Relaxed structures: Sn2GeSeTe2

Biaxial strain was applied to Sn2GeSeTe2 in the (0001) plane. Positive strain is tensile. The atoms and the rest of the lattice relaxed, so that the only stress is the imposed one.

Sn2GeSeTe2 (P3m1), relaxed in r2SCAN (VASP):
{"group": "P3m1", "cell": {"a": 4.298, "c": 22.248}, "sites": [["Ge", "1a", 0, 0, 0.2454], ["Ge", "1a", 0, 0, 0.745], ["Se", "1a", 0, 0, 0.0123], ["Se", "1c", "2/3", "1/3", 0.3335], ["Sn", "1b", "1/3", "2/3", 0.3966], ["Sn", "1b", "1/3", "2/3", 0.9144], ["Sn", "1c", "2/3", "1/3", 0.0761], ["Sn", "1c", "2/3", "1/3", 0.5764], ["Te", "1a", 0, 0, 0.5006], ["Te", "1b", "1/3", "2/3", 0.1809], ["Te", "1b", "1/3", "2/3", 0.6806], ["Te", "1c", "2/3", "1/3", 0.8382]]}

Sn2GeSeTe2 (P3m1), relaxed in PBEsol (VASP):
{"group": "P3m1", "cell": {"a": 4.266, "c": 21.217}, "sites": [["Ge", "1a", 0, 0, 0.2498], ["Ge", "1a", 0, 0, 0.7494], ["Se", "1a", 0, 0, 0.0079], ["Se", "1c", "2/3", "1/3", 0.3278], ["Sn", "1b", "1/3", "2/3", 0.3984], ["Sn", "1b", "1/3", "2/3", 0.9194], ["Sn", "1c", "2/3", "1/3", 0.0794], ["Sn", "1c", "2/3", "1/3", 0.5799], ["Te", "1a", 0, 0, 0.4963], ["Te", "1b", "1/3", "2/3", 0.1784], ["Te", "1b", "1/3", "2/3", 0.6781], ["Te", "1c", "2/3", "1/3", 0.8353]]}

Sn2GeSeTe2 (P3m1), relaxed in HSE06 (VASP):
{"group": "P3m1", "cell": {"a": 4.291, "c": 21.957}, "sites": [["Ge", "1a", 0, 0, 0.2465], ["Ge", "1a", 0, 0, 0.7458], ["Se", "1a", 0, 0, 0.0112], ["Se", "1c", "2/3", "1/3", 0.3324], ["Sn", "1b", "1/3", "2/3", 0.3971], ["Sn", "1b", "1/3", "2/3", 0.9152], ["Sn", "1c", "2/3", "1/3", 0.0766], ["Sn", "1c", "2/3", "1/3", 0.5772], ["Te", "1a", 0, 0, 0.5], ["Te", "1b", "1/3", "2/3", 0.1805], ["Te", "1b", "1/3", "2/3", 0.6801], ["Te", "1c", "2/3", "1/3", 0.8374]]}

Sn2GeSeTe2 (P3m1), -1% biaxial strain in the (0001) plane, relaxed in r2SCAN (VASP):
{"group": "P3m1", "cell": {"a": 4.255, "c": 22.553}, "sites": [["Ge", "1a", 0, 0, 0.2453], ["Ge", "1a", 0, 0, 0.7448], ["Se", "1a", 0, 0, 0.0126], ["Se", "1c", "2/3", "1/3", 0.3337], ["Sn", "1b", "1/3", "2/3", 0.3966], ["Sn", "1b", "1/3", "2/3", 0.9139], ["Sn", "1c", "2/3", "1/3", 0.0761], ["Sn", "1c", "2/3", "1/3", 0.5761], ["Te", "1a", 0, 0, 0.5007], ["Te", "1b", "1/3", "2/3", 0.1812], ["Te", "1b", "1/3", "2/3", 0.6809], ["Te", "1c", "2/3", "1/3", 0.8381]]}

Sn2GeSeTe2 (P3m1), -1% biaxial strain in the (0001) plane, relaxed in PBEsol (VASP):
{"group": "P3m1", "cell": {"a": 4.223, "c": 21.448}, "sites": [["Ge", "1a", 0, 0, 0.2497], ["Ge", "1a", 0, 0, 0.7492], ["Se", "1a", 0, 0, 0.008], ["Se", "1c", "2/3", "1/3", 0.3279], ["Sn", "1b", "1/3", "2/3", 0.3985], ["Sn", "1b", "1/3", "2/3", 0.919], ["Sn", "1c", "2/3", "1/3", 0.0794], ["Sn", "1c", "2/3", "1/3", 0.5798], ["Te", "1a", 0, 0, 0.4965], ["Te", "1b", "1/3", "2/3", 0.1786], ["Te", "1b", "1/3", "2/3", 0.6783], ["Te", "1c", "2/3", "1/3", 0.8352]]}

Sn2GeSeTe2 (P3m1), -1% biaxial strain in the (0001) plane, relaxed in HSE06 (VASP):
{"group": "P3m1", "cell": {"a": 4.248, "c": 22.229}, "sites": [["Ge", "1a", 0, 0, 0.2463], ["Ge", "1a", 0, 0, 0.7457], ["Se", "1a", 0, 0, 0.0115], ["Se", "1c", "2/3", "1/3", 0.3325], ["Sn", "1b", "1/3", "2/3", 0.397], ["Sn", "1b", "1/3", "2/3", 0.9147], ["Sn", "1c", "2/3", "1/3", 0.0766], ["Sn", "1c", "2/3", "1/3", 0.577], ["Te", "1a", 0, 0, 0.5002], ["Te", "1b", "1/3", "2/3", 0.1806], ["Te", "1b", "1/3", "2/3", 0.6804], ["Te", "1c", "2/3", "1/3", 0.8374]]}

Sn2GeSeTe2 (P3m1), -2% biaxial strain in the (0001) plane, relaxed in r2SCAN (VASP):
{"group": "P3m1", "cell": {"a": 4.212, "c": 22.895}, "sites": [["Ge", "1a", 0, 0, 0.2451], ["Ge", "1a", 0, 0, 0.7445], ["Se", "1a", 0, 0, 0.0132], ["Se", "1c", "2/3", "1/3", 0.3339], ["Sn", "1b", "1/3", "2/3", 0.3964], ["Sn", "1b", "1/3", "2/3", 0.9131], ["Sn", "1c", "2/3", "1/3", 0.0762], ["Sn", "1c", "2/3", "1/3", 0.5757], ["Te", "1a", 0, 0, 0.501], ["Te", "1b", "1/3", "2/3", 0.1815], ["Te", "1b", "1/3", "2/3", 0.6813], ["Te", "1c", "2/3", "1/3", 0.8381]]}

Sn2GeSeTe2 (P3m1), -2% biaxial strain in the (0001) plane, relaxed in PBEsol (VASP):
{"group": "P3m1", "cell": {"a": 4.181, "c": 21.684}, "sites": [["Ge", "1a", 0, 0, 0.2496], ["Ge", "1a", 0, 0, 0.749], ["Se", "1a", 0, 0, 0.0081], ["Se", "1c", "2/3", "1/3", 0.328], ["Sn", "1b", "1/3", "2/3", 0.3986], ["Sn", "1b", "1/3", "2/3", 0.9186], ["Sn", "1c", "2/3", "1/3", 0.0794], ["Sn", "1c", "2/3", "1/3", 0.5796], ["Te", "1a", 0, 0, 0.4966], ["Te", "1b", "1/3", "2/3", 0.1788], ["Te", "1b", "1/3", "2/3", 0.6784], ["Te", "1c", "2/3", "1/3", 0.8351]]}

Sn2GeSeTe2 (P3m1), -2% biaxial strain in the (0001) plane, relaxed in HSE06 (VASP):
{"group": "P3m1", "cell": {"a": 4.205, "c": 22.537}, "sites": [["Ge", "1a", 0, 0, 0.2461], ["Ge", "1a", 0, 0, 0.7455], ["Se", "1a", 0, 0, 0.0119], ["Se", "1c", "2/3", "1/3", 0.3327], ["Sn", "1b", "1/3", "2/3", 0.3969], ["Sn", "1b", "1/3", "2/3", 0.914], ["Sn", "1c", "2/3", "1/3", 0.0766], ["Sn", "1c", "2/3", "1/3", 0.5766], ["Te", "1a", 0, 0, 0.5005], ["Te", "1b", "1/3", "2/3", 0.181], ["Te", "1b", "1/3", "2/3", 0.6808], ["Te", "1c", "2/3", "1/3", 0.8373]]}

Sn2GeSeTe2 (P3m1), -3% biaxial strain in the (0001) plane, relaxed in r2SCAN (VASP):
{"group": "P3m1", "cell": {"a": 4.169, "c": 23.275}, "sites": [["Ge", "1a", 0, 0, 0.2447], ["Ge", "1a", 0, 0, 0.7444], ["Se", "1a", 0, 0, 0.0137], ["Se", "1c", "2/3", "1/3", 0.334], ["Sn", "1b", "1/3", "2/3", 0.3962], ["Sn", "1b", "1/3", "2/3", 0.9124], ["Sn", "1c", "2/3", "1/3", 0.0762], ["Sn", "1c", "2/3", "1/3", 0.5754], ["Te", "1a", 0, 0, 0.5014], ["Te", "1b", "1/3", "2/3", 0.1818], ["Te", "1b", "1/3", "2/3", 0.6818], ["Te", "1c", "2/3", "1/3", 0.838]]}

Sn2GeSeTe2 (P3m1), -3% biaxial strain in the (0001) plane, relaxed in PBEsol (VASP):
{"group": "P3m1", "cell": {"a": 4.138, "c": 21.976}, "sites": [["Ge", "1a", 0, 0, 0.2507], ["Ge", "1a", 0, 0, 0.7506], ["Se", "1a", 0, 0, 0.0062], ["Se", "1c", "2/3", "1/3", 0.3262], ["Sn", "1b", "1/3", "2/3", 0.3999], ["Sn", "1b", "1/3", "2/3", 0.9198], ["Sn", "1c", "2/3", "1/3", 0.0809], ["Sn", "1c", "2/3", "1/3", 0.5809], ["Te", "1a", 0, 0, 0.4958], ["Te", "1b", "1/3", "2/3", 0.1778], ["Te", "1b", "1/3", "2/3", 0.6772], ["Te", "1c", "2/3", "1/3", 0.8339]]}

Sn2GeSeTe2 (P3m1), -3% biaxial strain in the (0001) plane, relaxed in HSE06 (VASP):
{"group": "P3m1", "cell": {"a": 4.162, "c": 22.878}, "sites": [["Ge", "1a", 0, 0, 0.2458], ["Ge", "1a", 0, 0, 0.7449], ["Se", "1a", 0, 0, 0.0128], ["Se", "1c", "2/3", "1/3", 0.3332], ["Sn", "1b", "1/3", "2/3", 0.3967], ["Sn", "1b", "1/3", "2/3", 0.913], ["Sn", "1c", "2/3", "1/3", 0.0766], ["Sn", "1c", "2/3", "1/3", 0.5762], ["Te", "1a", 0, 0, 0.5009], ["Te", "1b", "1/3", "2/3", 0.1816], ["Te", "1b", "1/3", "2/3", 0.6813], ["Te", "1c", "2/3", "1/3", 0.8372]]}

Sn2GeSeTe2 (P3m1), -3% biaxial strain in the (0001) plane, other dimensions held, relaxed in r2SCAN (VASP):
{"group": "P3m1", "cell": {"a": 4.169, "c": 22.247}, "sites": [["Ge", "1a", 0, 0, 0.2468], ["Ge", "1a", 0, 0, 0.7462], ["Se", "1a", 0, 0, 0.0112], ["Se", "1c", "2/3", "1/3", 0.3317], ["Sn", "1b", "1/3", "2/3", 0.3975], ["Sn", "1b", "1/3", "2/3", 0.9154], ["Sn", "1c", "2/3", "1/3", 0.0776], ["Sn", "1c", "2/3", "1/3", 0.5774], ["Te", "1a", 0, 0, 0.4992], ["Te", "1b", "1/3", "2/3", 0.1803], ["Te", "1b", "1/3", "2/3", 0.6798], ["Te", "1c", "2/3", "1/3", 0.8368]]}

Sn2GeSeTe2 (P3m1), -3% biaxial strain in the (0001) plane, other dimensions held, relaxed in PBEsol (VASP):
{"group": "P3m1", "cell": {"a": 4.138, "c": 21.214}, "sites": [["Ge", "1a", 0, 0, 0.2521], ["Ge", "1a", 0, 0, 0.7516], ["Se", "1a", 0, 0, 0.0054], ["Se", "1c", "2/3", "1/3", 0.3247], ["Sn", "1b", "1/3", "2/3", 0.4002], ["Sn", "1b", "1/3", "2/3", 0.9216], ["Sn", "1c", "2/3", "1/3", 0.082], ["Sn", "1c", "2/3", "1/3", 0.5817], ["Te", "1a", 0, 0, 0.4941], ["Te", "1b", "1/3", "2/3", 0.177], ["Te", "1b", "1/3", "2/3", 0.6764], ["Te", "1c", "2/3", "1/3", 0.8332]]}

Sn2GeSeTe2 (P3m1), -3% biaxial strain in the (0001) plane, other dimensions held, relaxed in HSE06 (VASP):
{"group": "P3m1", "cell": {"a": 4.162, "c": 21.961}, "sites": [["Ge", "1a", 0, 0, 0.2476], ["Ge", "1a", 0, 0, 0.7468], ["Se", "1a", 0, 0, 0.0104], ["Se", "1c", "2/3", "1/3", 0.3309], ["Sn", "1b", "1/3", "2/3", 0.3979], ["Sn", "1b", "1/3", "2/3", 0.916], ["Sn", "1c", "2/3", "1/3", 0.0779], ["Sn", "1c", "2/3", "1/3", 0.5781], ["Te", "1a", 0, 0, 0.4987], ["Te", "1b", "1/3", "2/3", 0.18], ["Te", "1b", "1/3", "2/3", 0.6795], ["Te", "1c", "2/3", "1/3", 0.8362]]}
